Relaxed structures from a DFT study of In on Ga's site in Ga2O3 (R-3c)

They can include metastable forms and reference structures, such as a clean host or a free molecule. Learned potentials proposed many of the starting structures, and made any amorphous part.

A periodic cell (Ga31InO48), relaxed in r2SCAN:
80
Lattice="-4.9855 -8.6352 0 -9.971 0 0 -4.9855 -2.8784 -8.9624" pbc="T T T"
Ga -14.958 -8.634 -8.664
Ga -9.976 -8.594 -8.692
Ga -12.428 -4.332 -8.693
Ga -7.515 -4.341 -8.693
O -8.912 -9.944 -7.875
O -9.208 -7.045 -7.85
O -11.473 -5.773 -7.852
O -14.129 -4.579 -7.874
O -9.237 -4.445 -7.85
O -6.877 -2.742 -7.874
O -14.009 -10.062 -7.833
O -11.7 -8.769 -7.839
O -16.669 -8.74 -7.833
O -14.196 -7.098 -7.832
O -6.496 -5.745 -7.839
O -11.719 -2.748 -7.839
In -4.986 -2.877 -7.101
Ga -12.459 -7.198 -7.018
Ga -7.481 -7.187 -7.017
Ga -9.978 -2.88 -7.017
Ga -12.506 -10.059 -6.419
Ga -17.418 -10.044 -6.42
Ga -14.947 -5.799 -6.419
Ga -9.973 -5.756 -6.43
O -15.701 -10.203 -5.592
O -13.231 -8.496 -5.591
O -8.239 -8.498 -5.593
O -15.943 -7.207 -5.591
O -10.953 -7.193 -5.603
O -13.212 -5.889 -5.593
O -8.237 -5.886 -5.604
O -10.729 -4.19 -5.604
O -8.466 -2.884 -5.592
O -10.785 -10.179 -5.549
O -5.737 -4.25 -5.549
O -13.395 -2.841 -5.549
Ga -14.958 -8.635 -4.764
Ga -9.98 -8.627 -4.772
Ga -12.457 -4.314 -4.771
Ga -7.481 -4.326 -4.771
Ga -12.466 -7.188 -4.184
Ga -7.485 -7.197 -4.184
Ga -9.967 -2.881 -4.184
Ga -4.985 -2.875 -4.181
O -6.498 -8.633 -3.357
O -14.202 -7.323 -3.356
O -9.223 -7.318 -3.365
O -11.703 -5.62 -3.365
O -8.991 -4.325 -3.366
O -3.998 -4.309 -3.36
O -6.72 -3.015 -3.359
O -9.217 -1.307 -3.356
O -4.241 -1.301 -3.358
O -11.499 -8.622 -3.342
O -6.727 -5.643 -3.341
O -11.691 -2.998 -3.341
Ga -9.972 -5.755 -2.535
Ga -4.978 -5.753 -2.544
Ga -7.482 -1.447 -2.544
Ga -2.5 -1.431 -2.544
Ga -9.984 -8.63 -1.955
Ga -12.457 -4.309 -1.955
Ga -7.477 -4.329 -1.956
Ga -14.959 -8.634 -1.947
O -8.253 -8.766 -1.15
O -8.227 -2.765 -1.15
O -13.231 -8.763 -1.1
O -10.732 -7.064 -1.121
O -5.742 -7.077 -1.099
O -8.462 -5.759 -1.121
O -13.438 -5.74 -1.15
O -10.725 -4.448 -1.121
O -5.739 -4.447 -1.126
O -3.254 -2.747 -1.126
O -10.947 -1.432 -1.098
O -5.969 -1.442 -1.124
Ga -12.462 -7.173 -0.305
Ga -7.502 -7.202 -0.305
Ga -9.956 -2.894 -0.304
Ga -4.987 -2.878 -0.3

A periodic cell (Ga31InO48, charge +2), relaxed in r2SCAN:
80
Lattice="-4.9855 -8.6352 0 -9.971 0 0 -4.9855 -2.8784 -8.9624" pbc="T T T"
Ga -14.947 -8.589 -8.656
Ga -9.976 -8.579 -8.7
Ga -7.541 -4.352 -8.724
Ga -12.287 -4.26 -8.695
O -8.896 -9.958 -7.893
O -16.669 -8.663 -7.886
O -9.179 -7.039 -7.87
O -11.46 -5.767 -7.854
O -9.236 -4.459 -7.864
O -11.587 -2.652 -7.942
O -7.019 -2.737 -7.885
O -14.018 -9.998 -7.818
O -11.693 -8.772 -7.817
O -14.198 -6.93 -7.819
O -6.393 -5.648 -7.814
O -13.62 -4.133 -7.174
In -5.181 -2.753 -7.203
Ga -12.448 -7.185 -7.005
Ga -7.459 -7.144 -7.018
Ga -9.93 -2.879 -7.023
Ga -17.349 -9.994 -6.576
Ga -12.557 -10.03 -6.389
Ga -9.964 -5.779 -6.442
Ga -14.957 -5.806 -6.273
O -13.247 -3.224 -5.999
O -15.736 -10.221 -5.599
O -8.226 -8.559 -5.626
O -13.265 -8.5 -5.579
O -15.963 -7.229 -5.574
O -10.947 -7.216 -5.607
O -8.228 -5.911 -5.614
O -10.701 -4.223 -5.602
O -8.481 -2.882 -5.581
O -10.782 -10.221 -5.546
O -13.213 -5.969 -5.524
O -5.764 -4.201 -5.55
Ga -9.962 -8.649 -4.806
Ga -7.532 -4.349 -4.754
Ga -14.985 -8.664 -4.742
Ga -12.382 -4.448 -4.72
Ga -12.478 -7.25 -4.164
Ga -7.49 -7.222 -4.179
Ga -9.982 -2.894 -4.194
Ga -5.134 -2.921 -4.11
O -4.232 -1.382 -3.464
O -9.225 -7.355 -3.388
O -4.018 -4.307 -3.419
O -11.735 -3.015 -3.396
O -11.5 -8.661 -3.343
O -6.509 -8.655 -3.345
O -14.22 -7.346 -3.326
O -11.716 -5.667 -3.337
O -6.749 -5.646 -3.344
O -9.018 -4.327 -3.334
O -6.819 -3.024 -3.31
O -9.251 -1.328 -3.333
Ga -5.006 -5.761 -2.551
Ga -2.535 -1.442 -2.586
Ga -9.97 -5.79 -2.545
Ga -7.526 -1.428 -2.52
Ga -9.994 -8.631 -1.979
Ga -12.485 -4.322 -1.972
Ga -14.975 -8.622 -1.944
Ga -7.503 -4.303 -1.917
O -8.263 -8.782 -1.194
O -10.713 -7.051 -1.158
O -13.468 -5.738 -1.173
O -5.946 -1.465 -1.168
O -13.241 -8.772 -1.058
O -5.763 -7.086 -1.066
O -8.481 -5.724 -1.095
O -10.759 -4.468 -1.143
O -5.747 -4.442 -1.14
O -3.235 -2.749 -1.147
O -8.256 -2.701 -1.021
O -10.905 -1.41 -1.022
Ga -12.442 -7.145 -0.379
Ga -10.023 -2.961 -0.378
Ga -7.541 -7.193 -0.323
Ga -4.975 -2.893 -0.31

A periodic cell (Ga31InO48, charge +1, atomic moments summing to 0.9 μB), relaxed in r2SCAN:
80
Lattice="-4.9855 -8.6352 0 -9.971 0 0 -4.9855 -2.8784 -8.9624" pbc="T T T"
Ga -14.958 -8.634 -8.683
Ga -9.973 -8.586 -8.699
Ga -12.411 -4.333 -8.699
Ga -7.511 -4.341 -8.695
O -8.906 -9.942 -7.876
O -9.204 -7.044 -7.851
O -11.466 -5.773 -7.856
O -14.122 -4.584 -7.876
O -9.232 -4.444 -7.855
O -6.869 -2.741 -7.872
O -14.005 -10.057 -7.836
O -11.695 -8.77 -7.839
O -16.667 -8.737 -7.836
O -14.189 -7.09 -7.839
O -6.484 -5.745 -7.837
O -11.718 -2.746 -7.84
In -4.98 -2.879 -7.098
Ga -12.446 -7.194 -7.017
Ga -7.481 -7.184 -7.016
Ga -9.976 -2.883 -7.018
Ga -12.509 -10.059 -6.423
Ga -17.408 -10.045 -6.414
Ga -14.946 -5.811 -6.413
Ga -9.967 -5.751 -6.432
O -15.693 -10.202 -5.596
O -10.778 -10.179 -5.553
O -13.225 -8.495 -5.596
O -8.233 -8.499 -5.597
O -15.939 -7.212 -5.592
O -10.946 -7.193 -5.606
O -13.208 -5.89 -5.599
O -8.229 -5.885 -5.607
O -5.729 -4.252 -5.551
O -10.725 -4.189 -5.606
O -8.462 -2.882 -5.598
O -13.397 -2.842 -5.553
Ga -14.953 -8.638 -4.764
Ga -9.967 -8.618 -4.769
Ga -12.449 -4.315 -4.774
Ga -7.486 -4.322 -4.774
Ga -12.461 -7.19 -4.183
Ga -7.479 -7.198 -4.184
Ga -9.964 -2.88 -4.186
Ga -4.973 -2.877 -4.169
O -6.492 -8.633 -3.357
O -14.197 -7.324 -3.359
O -9.215 -7.317 -3.367
O -11.699 -5.622 -3.368
O -8.983 -4.322 -3.366
O -3.991 -4.314 -3.367
O -6.714 -3.012 -3.371
O -9.211 -1.306 -3.358
O -4.234 -1.3 -3.362
O -11.491 -8.624 -3.347
O -6.719 -5.639 -3.347
O -11.687 -2.999 -3.344
Ga -7.476 -1.446 -2.55
Ga -9.967 -5.754 -2.545
Ga -4.97 -5.752 -2.548
Ga -2.494 -1.432 -2.547
Ga -14.953 -8.636 -1.954
Ga -9.978 -8.628 -1.956
Ga -12.452 -4.307 -1.959
Ga -7.47 -4.325 -1.959
O -8.247 -8.765 -1.151
O -13.433 -5.742 -1.152
O -8.223 -2.763 -1.152
O -13.226 -8.766 -1.102
O -10.726 -7.062 -1.124
O -5.733 -7.078 -1.097
O -8.454 -5.759 -1.124
O -10.719 -4.449 -1.125
O -5.732 -4.445 -1.132
O -3.246 -2.747 -1.128
O -10.943 -1.427 -1.097
O -5.964 -1.442 -1.134
Ga -12.455 -7.177 -0.315
Ga -7.493 -7.203 -0.311
Ga -9.958 -2.889 -0.324
Ga -4.98 -2.875 -0.306

A periodic cell (Ga75InO114), relaxed in r2SCAN:
190
Lattice="7.4783 10.0743 4.4812 12.4638 -1.4392 -4.4812 -4.9855 11.5135 -4.4812" pbc="T T T"
O 8.309 8.362 -7.877
O 5.58 10.211 -7.877
O 8.546 11.649 -7.878
In 7.479 10.074 -7.096
Ga 7.486 7.15 -6.413
Ga 4.942 11.53 -6.413
Ga 10.007 11.543 -6.413
O 9.217 4.442 -5.6
O 6.491 5.736 -5.598
O 11.485 5.76 -5.606
O 4.226 7.06 -5.601
O 9.226 7.063 -5.596
O 1.74 8.761 -5.606
O 11.715 8.764 -5.601
O 3.997 10.066 -5.596
O 1.732 11.384 -5.6
O 11.728 11.388 -5.598
O 4.214 13.097 -5.598
O 9.212 13.092 -5.596
O 6.494 14.398 -5.601
O 11.486 14.395 -5.599
O 9.21 15.7 -5.606
O 6.726 8.702 -5.542
O 9.043 10.108 -5.541
O 6.666 11.411 -5.541
Ga 7.481 4.309 -4.773
Ga 12.465 4.334 -4.78
Ga 0.014 8.625 -4.78
Ga 4.979 8.623 -4.761
Ga 9.985 8.635 -4.761
Ga 2.484 12.954 -4.773
Ga 7.471 12.964 -4.761
Ga 12.469 12.959 -4.773
Ga 9.956 17.262 -4.78
Ga 12.456 1.486 -4.213
Ga 4.984 5.751 -4.185
Ga 9.969 5.756 -4.187
Ga -2.447 10.057 -4.213
Ga 2.493 10.075 -4.187
Ga 7.478 10.074 -4.167
Ga 12.469 10.075 -4.185
Ga 4.982 14.395 -4.185
Ga 9.972 14.39 -4.187
Ga 12.427 18.678 -4.214
O 8.42 0.024 -3.35
O 10.731 1.307 -3.355
O 8.232 3.01 -3.361
O 13.223 3.033 -3.368
O 5.966 4.314 -3.36
O 10.949 4.318 -3.365
O 3.249 5.628 -3.362
O 8.233 5.629 -3.362
O 13.219 5.637 -3.363
O 0.765 7.321 -3.363
O 10.727 7.323 -3.358
O -1.491 8.619 -3.369
O 3.472 8.636 -3.357
O 13.444 8.634 -3.362
O 0.759 9.946 -3.365
O -1.74 11.641 -3.355
O 3.251 11.643 -3.362
O 13.222 11.644 -3.36
O 10.951 12.949 -3.362
O 0.984 12.952 -3.361
O 3.247 14.263 -3.36
O 8.237 14.262 -3.358
O 13.219 14.259 -3.361
O 15.711 15.914 -3.35
O 5.743 15.96 -3.362
O 10.727 15.957 -3.365
O 8.451 17.264 -3.364
O 13.445 17.274 -3.356
O 10.703 18.57 -3.368
O 5.732 7.312 -3.341
O 8.466 8.636 -3.347
O 5.74 9.938 -3.347
O 10.744 9.942 -3.341
O 8.229 11.648 -3.347
O 5.96 12.967 -3.341
O -1.696 14.284 -3.35
Ga 4.982 2.883 -2.533
Ga 9.97 2.88 -2.537
Ga 14.959 2.886 -2.54
Ga -2.487 7.189 -2.54
Ga 2.496 7.197 -2.533
Ga 7.477 7.196 -2.534
Ga 12.461 7.198 -2.533
Ga 0.003 11.512 -2.537
Ga 4.987 11.513 -2.534
Ga 9.971 11.512 -2.534
Ga 14.953 11.507 -2.533
Ga 2.499 15.831 -2.533
Ga 7.478 15.827 -2.533
Ga 12.462 15.829 -2.537
Ga 9.963 20.147 -2.539
Ga 2.498 4.328 -1.954
Ga 12.46 4.32 -1.952
Ga 0.005 8.636 -1.952
Ga 14.945 8.634 -1.954
Ga 4.992 17.26 -1.954
Ga 9.97 17.265 -1.952
Ga 4.985 0.003 -1.948
Ga 7.479 4.321 -1.947
Ga 4.986 8.634 -1.938
Ga 9.971 8.636 -1.938
Ga 2.495 12.95 -1.947
Ga 7.477 12.952 -1.938
Ga 12.46 12.951 -1.947
Ga 17.446 12.95 -1.948
Ga 0.003 17.268 -1.948
O 4.235 1.573 -1.118
O 1.517 2.896 -1.147
O 6.498 2.883 -1.12
O -0.755 4.198 -1.126
O 4.232 4.194 -1.123
O 9.215 4.191 -1.122
O 1.738 5.892 -1.122
O 6.723 5.886 -1.118
O 11.706 5.884 -1.124
O 16.683 5.881 -1.126
O 4.004 7.197 -1.116
O 8.99 7.195 -1.117
O 13.97 7.193 -1.122
O 1.737 8.507 -1.124
O 6.723 8.505 -1.115
O 11.707 8.503 -1.116
O 16.675 8.5 -1.147
O 4.23 10.204 -1.117
O 9.214 10.204 -1.115
O 14.193 10.202 -1.123
O 1.516 11.511 -1.122
O 6.497 11.512 -1.114
O 11.482 11.514 -1.118
O 16.461 11.516 -1.118
O 4.23 12.821 -1.118
O 9.215 12.822 -1.118
O 14.197 12.82 -1.12
O 1.741 14.518 -1.12
O 6.724 14.521 -1.116
O 11.704 14.518 -1.122
O 4.009 15.825 -1.123
O 8.992 15.83 -1.124
O 1.738 17.133 -1.118
O 6.727 17.136 -1.123
O 4.242 18.825 -1.147
O 6.506 20.142 -1.126
Ga 2.504 1.464 -0.303
Ga 4.986 5.76 -0.295
Ga 9.972 5.757 -0.296
Ga 2.494 10.072 -0.296
Ga 7.478 10.074 -0.294
Ga 12.459 10.072 -0.295
Ga 17.421 10.072 -0.303
Ga 4.989 14.389 -0.295
Ga 9.969 14.391 -0.296
Ga 2.509 18.686 -0.303
Ga 5.002 2.89 0.297
Ga 2.491 7.197 0.295
Ga 7.479 7.193 0.295
Ga 12.463 7.193 0.294
Ga 4.983 11.514 0.295
Ga 9.973 11.514 0.295
Ga 14.938 11.521 0.297
Ga 2.495 15.81 0.297
Ga 7.481 15.831 0.295
O 5.752 4.458 1.121
O 3.477 5.762 1.12
O 8.46 5.754 1.117
O 5.744 7.072 1.126
O 10.73 7.064 1.113
O 3.246 8.763 1.113
O 8.232 8.764 1.122
O 13.213 8.765 1.12
O 5.967 10.076 1.122
O 10.946 10.072 1.125
O 3.246 11.384 1.117
O 8.236 11.382 1.122
O 13.205 11.387 1.121
O 5.746 13.078 1.125
O 10.728 13.085 1.117
O 3.477 14.377 1.12
O 8.459 14.394 1.113
O 5.745 15.695 1.12
Ga 4.982 8.64 1.938
Ga 9.969 8.629 1.938
Ga 7.484 12.953 1.938
Ga 7.478 10.074 2.528
O 6.504 8.635 3.375
O 9.212 9.949 3.375
O 6.719 11.637 3.375

A periodic cell (Ga75InO114, charge +2), relaxed in r2SCAN:
190
Lattice="7.4783 10.0743 4.4812 12.4638 -1.4392 -4.4812 -4.9855 11.5135 -4.4812" pbc="T T T"
O 5.457 10.213 -7.891
O 8.57 11.646 -7.9
O 8.829 8.834 -7.186
In 7.292 10.225 -7.181
Ga 10.103 11.602 -6.581
Ga 4.871 11.566 -6.398
Ga 7.483 7.152 -6.279
O 9.213 9.723 -6
O 9.208 4.441 -5.601
O 6.488 5.732 -5.58
O 11.494 5.764 -5.599
O 4.242 7.065 -5.627
O 11.758 8.747 -5.595
O 1.757 8.765 -5.619
O 3.993 10.076 -5.591
O 1.74 11.398 -5.598
O 11.719 11.387 -5.614
O 9.234 13.034 -5.628
O 4.214 13.123 -5.577
O 6.505 14.391 -5.594
O 11.485 14.39 -5.611
O 9.216 15.685 -5.605
O 9.231 6.996 -5.523
O 6.721 8.763 -5.548
O 6.667 11.391 -5.53
Ga 7.48 4.295 -4.754
Ga 12.482 4.344 -4.782
Ga 0.051 8.62 -4.783
Ga 4.945 8.616 -4.758
Ga 2.483 12.971 -4.757
Ga 7.499 12.957 -4.776
Ga 12.478 12.963 -4.778
Ga 9.95 17.26 -4.786
Ga 10.078 8.511 -4.696
Ga 12.46 1.511 -4.23
Ga 4.982 5.747 -4.176
Ga 9.965 5.705 -4.16
Ga -2.293 10.141 -4.226
Ga 2.508 10.094 -4.19
Ga 12.477 10.082 -4.194
Ga 5.003 14.408 -4.17
Ga 9.992 14.389 -4.194
Ga 12.401 18.665 -4.234
Ga 7.365 10.036 -4.091
O -1.583 11.745 -3.46
O 8.24 3.011 -3.355
O 13.227 3.038 -3.37
O 5.973 4.321 -3.359
O 10.96 4.301 -3.355
O 3.246 5.641 -3.378
O 13.22 5.635 -3.358
O 0.773 7.327 -3.37
O 5.741 7.324 -3.358
O -1.469 8.645 -3.36
O 3.471 8.637 -3.365
O 8.463 8.638 -3.393
O 13.441 8.643 -3.358
O 0.784 9.947 -3.37
O 10.709 9.935 -3.414
O 8.263 11.577 -3.446
O 3.255 11.662 -3.355
O 13.218 11.659 -3.372
O 1.012 12.993 -3.36
O 10.96 12.953 -3.371
O 8.25 14.241 -3.371
O -1.69 14.344 -3.414
O 13.236 14.295 -3.357
O 10.755 15.968 -3.381
O 8.455 17.258 -3.372
O 10.696 18.568 -3.376
O 8.397 0.043 -3.348
O 10.741 1.287 -3.336
O 8.229 5.622 -3.34
O 10.729 7.287 -3.315
O 5.679 9.945 -3.319
O 5.984 12.958 -3.344
O 3.274 14.285 -3.341
O 5.743 15.975 -3.344
O 15.72 16.085 -3.335
O 13.549 17.363 -3.33
Ga 4.978 2.897 -2.559
Ga 14.956 2.912 -2.551
Ga 9.969 11.509 -2.556
Ga 9.975 2.879 -2.525
Ga -2.463 7.216 -2.523
Ga 2.502 7.203 -2.539
Ga 7.475 7.192 -2.521
Ga 12.478 7.198 -2.516
Ga 0.077 11.522 -2.538
Ga 4.973 11.545 -2.507
Ga 14.949 11.523 -2.538
Ga 2.505 15.837 -2.532
Ga 7.482 15.826 -2.539
Ga 12.482 15.853 -2.531
Ga 9.956 20.147 -2.55
Ga 5.011 0.025 -1.971
Ga 2.506 4.35 -1.979
Ga 0.031 8.631 -1.954
Ga 14.938 8.645 -1.957
Ga -0.016 17.264 -1.981
Ga 9.974 17.264 -1.965
Ga 7.489 4.327 -1.932
Ga 12.457 4.323 -1.943
Ga 4.978 8.648 -1.924
Ga 9.966 8.638 -1.913
Ga 2.512 12.982 -1.938
Ga 7.465 12.973 -1.942
Ga 12.453 12.961 -1.95
Ga 17.45 12.963 -1.943
Ga 4.999 17.301 -1.923
O 4.254 1.605 -1.169
O 1.515 2.918 -1.173
O 16.682 8.498 -1.172
O 9.204 12.814 -1.151
O 6.541 20.144 -1.153
O 6.51 2.894 -1.121
O -0.75 4.206 -1.125
O 4.239 4.214 -1.149
O 9.224 4.202 -1.107
O 1.747 5.902 -1.13
O 6.731 5.901 -1.105
O 11.709 5.889 -1.104
O 16.704 5.886 -1.123
O 4.013 7.207 -1.12
O 8.987 7.205 -1.106
O 13.972 7.197 -1.123
O 1.754 8.514 -1.125
O 6.728 8.52 -1.121
O 11.701 8.511 -1.117
O 4.234 10.222 -1.1
O 9.207 10.206 -1.131
O 14.195 10.212 -1.132
O 1.527 11.534 -1.122
O 6.509 11.522 -1.122
O 11.472 11.505 -1.147
O 16.461 11.529 -1.122
O 4.24 12.846 -1.106
O 14.19 12.826 -1.124
O 1.75 14.539 -1.111
O 6.719 14.538 -1.12
O 11.706 14.529 -1.129
O 8.993 15.832 -1.143
O 4.002 15.879 -1.08
O 1.706 17.114 -1.121
O 6.731 17.152 -1.117
O 4.228 18.896 -1.023
Ga 2.524 1.505 -0.388
Ga 2.456 18.627 -0.373
Ga 4.987 5.771 -0.312
Ga 9.974 5.762 -0.278
Ga 2.494 10.085 -0.295
Ga 7.478 10.086 -0.293
Ga 12.464 10.079 -0.309
Ga 17.403 10.086 -0.326
Ga 4.989 14.416 -0.286
Ga 9.966 14.392 -0.322
Ga 5.028 2.913 0.265
Ga 2.486 7.21 0.283
Ga 7.48 7.207 0.301
Ga 12.462 7.195 0.304
Ga 4.982 11.527 0.308
Ga 9.975 11.523 0.276
Ga 14.929 11.535 0.29
Ga 2.507 15.842 0.319
Ga 7.481 15.841 0.29
O 5.761 4.479 1.108
O 3.482 5.783 1.114
O 5.754 7.1 1.146
O 10.72 7.079 1.144
O 3.233 8.772 1.107
O 8.236 8.774 1.143
O 13.213 8.772 1.108
O 5.975 10.084 1.136
O 10.942 10.091 1.122
O 3.244 11.4 1.118
O 8.241 11.388 1.126
O 13.199 11.398 1.099
O 5.746 13.091 1.131
O 10.724 13.098 1.087
O 3.477 14.411 1.131
O 8.461 14.405 1.092
O 5.743 15.718 1.125
O 8.466 5.789 1.164
Ga 4.956 8.66 1.912
Ga 9.975 8.659 1.934
Ga 7.491 12.973 1.922
Ga 7.488 10.09 2.527
O 9.22 9.954 3.417
O 6.726 11.636 3.402
O 6.572 8.677 3.474

A periodic cell (Ga31InO48, charge +2), relaxed in HSE06:
80
Lattice="-4.9855 -8.6352 0 -9.971 0 0 -4.9855 -2.8784 -8.9624" pbc="T T T"
Ga -14.94 -8.59 -8.658
Ga -9.983 -8.574 -8.697
Ga -12.277 -4.253 -8.693
Ga -7.525 -4.35 -8.73
O -8.891 -9.946 -7.902
O -16.66 -8.655 -7.882
O -9.182 -7.035 -7.867
O -9.22 -4.454 -7.864
O -6.998 -2.728 -7.908
O -11.578 -2.645 -7.943
O -14.016 -10.005 -7.829
O -11.698 -8.759 -7.816
O -14.197 -6.939 -7.815
O -11.454 -5.756 -7.847
O -6.396 -5.656 -7.814
O -13.616 -4.103 -7.167
In -5.178 -2.728 -7.165
Ga -12.445 -7.177 -7.011
Ga -7.463 -7.135 -7.023
Ga -9.928 -2.883 -7.028
Ga -17.33 -9.972 -6.591
Ga -12.576 -10.019 -6.396
Ga -9.966 -5.776 -6.436
Ga -14.965 -5.813 -6.27
O -13.233 -3.248 -6.022
O -15.732 -10.22 -5.604
O -8.225 -8.561 -5.627
O -13.273 -8.503 -5.573
O -15.962 -7.23 -5.568
O -10.949 -7.217 -5.607
O -8.229 -5.913 -5.615
O -10.695 -4.227 -5.597
O -8.48 -2.883 -5.588
O -10.803 -10.211 -5.534
O -13.22 -5.973 -5.529
O -5.767 -4.206 -5.539
Ga -9.959 -8.648 -4.809
Ga -7.537 -4.355 -4.758
Ga -14.989 -8.674 -4.737
Ga -12.378 -4.456 -4.724
Ga -12.487 -7.259 -4.163
Ga -7.486 -7.224 -4.174
Ga -9.983 -2.898 -4.193
Ga -5.14 -2.933 -4.09
O -4.241 -1.391 -3.47
O -9.222 -7.357 -3.388
O -4.022 -4.314 -3.414
O -11.736 -3.02 -3.398
O -11.503 -8.661 -3.335
O -6.516 -8.664 -3.343
O -14.225 -7.354 -3.32
O -11.719 -5.668 -3.348
O -6.748 -5.648 -3.342
O -9.016 -4.333 -3.341
O -6.819 -3.023 -3.299
O -9.253 -1.333 -3.332
Ga -9.975 -5.79 -2.555
Ga -5.005 -5.767 -2.553
Ga -2.55 -1.448 -2.6
Ga -7.534 -1.426 -2.518
Ga -9.998 -8.626 -1.972
Ga -12.486 -4.321 -1.971
Ga -14.982 -8.63 -1.929
Ga -7.501 -4.303 -1.911
O -8.266 -8.783 -1.201
O -10.722 -7.048 -1.168
O -13.466 -5.735 -1.174
O -5.944 -1.46 -1.154
O -13.236 -8.777 -1.058
O -5.763 -7.079 -1.073
O -8.48 -5.726 -1.096
O -10.757 -4.466 -1.149
O -5.746 -4.439 -1.133
O -3.233 -2.749 -1.149
O -8.256 -2.706 -1.016
O -10.897 -1.418 -1.016
Ga -12.453 -7.15 -0.396
Ga -10.023 -2.963 -0.377
Ga -7.534 -7.195 -0.333
Ga -4.966 -2.889 -0.303

A periodic cell (Ga31InO48), relaxed in HSE06:
80
Lattice="-4.9855 -8.6352 0 -9.971 0 0 -4.9855 -2.8784 -8.9624" pbc="T T T"
Ga -14.959 -8.634 -8.663
Ga -9.981 -8.591 -8.691
Ga -12.423 -4.33 -8.692
Ga -7.511 -4.344 -8.691
O -8.91 -9.941 -7.88
O -14.126 -4.582 -7.878
O -6.879 -2.741 -7.879
O -14.009 -10.063 -7.833
O -11.703 -8.769 -7.837
O -16.67 -8.739 -7.832
O -14.195 -7.096 -7.833
O -9.208 -7.046 -7.848
O -11.474 -5.772 -7.849
O -6.495 -5.748 -7.838
O -9.234 -4.445 -7.848
O -11.719 -2.746 -7.837
In -4.989 -2.878 -7.1
Ga -12.458 -7.199 -7.019
Ga -7.479 -7.186 -7.018
Ga -9.98 -2.881 -7.019
Ga -12.509 -10.06 -6.416
Ga -17.416 -10.043 -6.417
Ga -14.949 -5.801 -6.416
Ga -9.973 -5.755 -6.428
O -15.701 -10.202 -5.591
O -13.231 -8.497 -5.59
O -8.24 -8.498 -5.593
O -15.943 -7.208 -5.589
O -10.952 -7.193 -5.602
O -13.213 -5.89 -5.593
O -8.237 -5.888 -5.603
O -10.729 -4.19 -5.602
O -8.467 -2.884 -5.592
O -10.783 -10.176 -5.549
O -5.741 -4.251 -5.55
O -13.395 -2.844 -5.549
Ga -14.958 -8.635 -4.766
Ga -9.979 -8.626 -4.772
Ga -12.456 -4.315 -4.772
Ga -7.484 -4.326 -4.773
Ga -12.465 -7.189 -4.182
Ga -7.484 -7.197 -4.182
Ga -9.968 -2.879 -4.182
Ga -4.987 -2.876 -4.178
O -6.498 -8.634 -3.357
O -14.201 -7.323 -3.356
O -9.222 -7.317 -3.365
O -11.703 -5.621 -3.365
O -8.992 -4.324 -3.366
O -3.999 -4.309 -3.361
O -6.721 -3.014 -3.36
O -9.218 -1.306 -3.356
O -4.24 -1.304 -3.36
O -11.497 -8.624 -3.342
O -6.727 -5.64 -3.341
O -11.693 -2.999 -3.341
Ga -9.973 -5.755 -2.536
Ga -4.978 -5.753 -2.546
Ga -7.483 -1.447 -2.546
Ga -2.5 -1.43 -2.546
Ga -9.983 -8.631 -1.954
Ga -12.456 -4.309 -1.953
Ga -7.478 -4.328 -1.953
Ga -14.958 -8.634 -1.943
O -13.229 -8.764 -1.101
O -8.253 -8.768 -1.15
O -10.732 -7.065 -1.122
O -5.741 -7.075 -1.101
O -8.462 -5.76 -1.121
O -13.439 -5.74 -1.148
O -10.724 -4.447 -1.122
O -5.738 -4.445 -1.127
O -8.227 -2.764 -1.149
O -3.256 -2.748 -1.125
O -10.948 -1.432 -1.101
O -5.968 -1.443 -1.126
Ga -12.461 -7.175 -0.308
Ga -7.5 -7.203 -0.307
Ga -9.957 -2.891 -0.307
Ga -4.988 -2.878 -0.298

A periodic cell (Ga31InO48, charge +1, net moment 1 μB), relaxed in HSE06:
80
Lattice="-4.9855 -8.6352 0 -9.971 0 0 -4.9855 -2.8784 -8.9624" pbc="T T T"
Ga -14.95 -8.618 -8.665
Ga -9.99 -8.584 -8.694
Ga -7.528 -4.351 -8.705
Ga -12.429 -4.332 -8.685
O -8.904 -9.941 -7.874
O -16.672 -8.7 -7.859
O -9.21 -7.041 -7.853
O -11.475 -5.769 -7.85
O -9.241 -4.445 -7.854
O -6.914 -2.74 -7.903
O -14.019 -10.057 -7.837
O -11.705 -8.772 -7.833
O -14.194 -7.075 -7.827
O -6.486 -5.72 -7.832
O -14.117 -4.542 -7.83
O -11.729 -2.745 -7.816
In -5.046 -2.849 -7.137
Ga -12.455 -7.197 -7.02
Ga -7.481 -7.145 -7.022
Ga -9.97 -2.886 -7.015
Ga -17.342 -9.938 -6.49
Ga -12.528 -10.051 -6.422
Ga -14.938 -5.792 -6.402
Ga -9.978 -5.761 -6.435
O -15.687 -10.19 -5.598
O -10.777 -10.205 -5.559
O -13.228 -8.494 -5.585
O -8.234 -8.489 -5.609
O -15.942 -7.195 -5.589
O -10.953 -7.201 -5.601
O -13.205 -5.885 -5.584
O -8.243 -5.891 -5.606
O -10.722 -4.198 -5.597
O -8.468 -2.885 -5.594
O -13.266 -2.826 -5.578
O -5.729 -4.218 -5.538
Ga -14.958 -8.625 -4.759
Ga -9.971 -8.641 -4.796
Ga -7.509 -4.34 -4.772
Ga -12.397 -4.393 -4.703
Ga -12.46 -7.224 -4.181
Ga -7.482 -7.202 -4.181
Ga -9.959 -2.875 -4.183
Ga -5.095 -2.926 -4.12
O -4.189 -1.387 -3.475
O -6.499 -8.638 -3.36
O -14.197 -7.328 -3.35
O -9.226 -7.347 -3.366
O -9.002 -4.334 -3.365
O -4 -4.308 -3.381
O -11.694 -3.016 -3.354
O -9.225 -1.305 -3.352
O -11.476 -8.655 -3.343
O -11.707 -5.654 -3.339
O -6.731 -5.637 -3.347
O -6.779 -3.02 -3.336
Ga -2.493 -1.441 -2.552
Ga -9.967 -5.764 -2.534
Ga -4.983 -5.761 -2.548
Ga -7.507 -1.439 -2.525
Ga -14.969 -8.634 -1.944
Ga -10.004 -8.612 -1.948
Ga -12.454 -4.311 -1.923
Ga -7.493 -4.329 -1.939
O -8.271 -8.782 -1.185
O -13.454 -5.736 -1.152
O -13.234 -8.766 -1.097
O -10.744 -7.061 -1.116
O -5.747 -7.077 -1.098
O -8.471 -5.767 -1.123
O -10.722 -4.441 -1.118
O -5.745 -4.444 -1.135
O -8.236 -2.757 -1.124
O -3.262 -2.749 -1.133
O -10.953 -1.433 -1.1
O -5.962 -1.442 -1.137
Ga -12.477 -7.171 -0.335
Ga -7.512 -7.211 -0.321
Ga -9.964 -2.884 -0.293
Ga -4.996 -2.879 -0.298
